Relaxed structures: Zr2InS3

In Zr2InS3, every Zr atom was replaced by Ti or Hf. Each began in the structure of Zr2InS3, and the atoms and the lattice relaxed within its symmetry.

Ti2InS3 (P-3m1), held on the lattice of Zr2InS3, relaxed in PBE (Quantum ESPRESSO):
{"group": "P-3m1", "cell": {"a": 3.673, "c": 11.329}, "sites": [["In", "1a", 0, 0, 0], ["S", "1b", 0, 0, 0.5], ["S", "2d", "1/3", "2/3", 0.2612], ["Ti", "2d", "1/3", "2/3", 0.6191]]}
